Relaxed structures: GeSiO4

Biaxial strain was applied to GeSiO4 in the (001) plane. Positive strain is tensile. Indices refer to the conventional cell of the ordered crystal (P21). On the tetragonal axes of the simpler crystal in which Si and Ge aren't told apart, (001) is of the type {001}. The atoms and the rest of the lattice relaxed, so that the only stress is the imposed one.

GeSiO4 (P21), -1.5% biaxial strain in the (001) plane, relaxed in PBE (VASP):
{"group": "P2_1", "cell": {"a": 5.003, "b": 5.039, "c": 7.164, "beta": 90.2}, "sites": [["Ge", "2a", 0.0639, 0.1935, 0.1287], ["O", "2a", 0.0207, 0.8514, 0.0833], ["O", "2a", 0.1173, 0.785, 0.6723], ["O", "2a", 0.401, 0.2483, 0.186], ["O", "2a", 0.49, 0.1111, 0.549], ["Si", "2a", 0.4347, 0.8106, 0.621]]}

GeSiO4 (P21), -0.75% biaxial strain in the (001) plane, relaxed in PBE (VASP):
{"group": "P2_1", "cell": {"a": 5.041, "b": 5.077, "c": 7.155, "beta": 90.24}, "sites": [["Ge", "2a", 0.0619, 0.1955, 0.1283], ["O", "2a", 0.0203, 0.8557, 0.083], ["O", "2a", 0.1222, 0.7856, 0.6743], ["O", "2a", 0.3962, 0.2503, 0.1863], ["O", "2a", 0.4914, 0.1048, 0.5462], ["Si", "2a", 0.4368, 0.8081, 0.6214]]}

GeSiO4 (P21), +0.75% biaxial strain in the (001) plane, relaxed in PBE (VASP):
{"group": "P2_1", "cell": {"a": 5.118, "b": 5.154, "c": 7.137, "beta": 90.28}, "sites": [["Ge", "2a", 0.0581, 0.2004, 0.1275], ["O", "2a", 0.0184, 0.8653, 0.0823], ["O", "2a", 0.1316, 0.7882, 0.6786], ["O", "2a", 0.3871, 0.2538, 0.187], ["O", "2a", 0.4957, 0.09, 0.5391], ["Si", "2a", 0.4409, 0.8023, 0.6223]]}

GeSiO4 (P21), +1.5% biaxial strain in the (001) plane, relaxed in PBE (VASP):
{"group": "P2_1", "cell": {"a": 5.156, "b": 5.192, "c": 7.127, "beta": 90.31}, "sites": [["Ge", "2a", 0.0559, 0.2027, 0.1271], ["O", "2a", 0.0178, 0.8698, 0.0821], ["O", "2a", 0.1365, 0.7894, 0.6809], ["O", "2a", 0.3822, 0.2564, 0.1875], ["O", "2a", 0.4976, 0.0824, 0.5349], ["Si", "2a", 0.4431, 0.7994, 0.6228]]}

GeSiO4 (P21), +1.5% biaxial strain in the (001) plane, other dimensions held, relaxed in PBE (VASP):
{"group": "P2_1", "cell": {"a": 5.156, "b": 5.192, "c": 7.144, "beta": 90.28}, "sites": [["Ge", "2a", 0.0556, 0.2032, 0.1271], ["O", "2a", 0.0173, 0.8704, 0.0816], ["O", "2a", 0.137, 0.7896, 0.6813], ["O", "2a", 0.3818, 0.2564, 0.188], ["O", "2a", 0.4981, 0.0814, 0.5344], ["Si", "2a", 0.4434, 0.799, 0.6227]]}
